Crystal record: YBaCuCrO5 (P4mm)

YBaCuCrO5 was derived from YBaCuFeO5 (P4mm) by replacing Fe by Cr.

Method
We optimised the atoms and lattice with plane-wave PBEsol in VASP, keeping the symmetry. For comparison we relaxed it with the machine-learned potential CHGNet 0.3.0.

Computing times, on virtual CPUs of a shared server
Method | k-points | One run
PBEsol (VASP) | 8×8×4 | 1.9 min on 12 CPUs
CHGNet 0.3.0 | n/a | under 1 s on 1 CPU
One run is the wall time to compute the 9-atom cell from scratch, at fixed geometry with those k-points, plus any analysis of its bands, orbitals and charges, which differs between methods.

PBEsol often misses the gap of magnetic compounds like this one. The density of states is a broadened average over interpolated bands, and can be 20% or more from the value at the Fermi level itself. The spins were started parallel, and another order may lie lower.

Structure
The crystal is tetragonal (P4mm). Its primitive cell in JSON:
{"lattice_angstrom": [[3.855, 0.0, 0.0], [0.0, 3.855, 0.0], [0.0, 0.0, 7.5046]], "species": ["O", "O", "O", "O", "O", "Cr", "Cu", "Y", "Ba"], "fractional": [[0.5, 0.0, 0.6517], [0.0, 0.5, 0.6517], [0.5, 0.0, 0.277], [0.0, 0.5, 0.277], [0.0, 0.0, 0.9372], [0.0, 0.0, 0.6958], [0.0, 0.0, 0.2573], [0.5, 0.5, 0.4571], [0.5, 0.5, 0.9831]]}

Stability
At 0 K, CHGNet 0.3.0 finds no imaginary vibration in a supercell of 36 atoms.

Properties
Property | PBEsol | CHGNet 0.3.0
Formation energy (eV/atom) | −2.368 | n/a
Spin moment per atom (μB) | 0.31 | n/a
Volume per atom (Å³) | 12.39 | 13.24
Bulk modulus (GPa) | n/a | 95
Density of states at E_F (states/eV per atom) | 0.30 | n/a

It has no band gap in PBEsol, and the states at the Fermi level are mainly Cr d.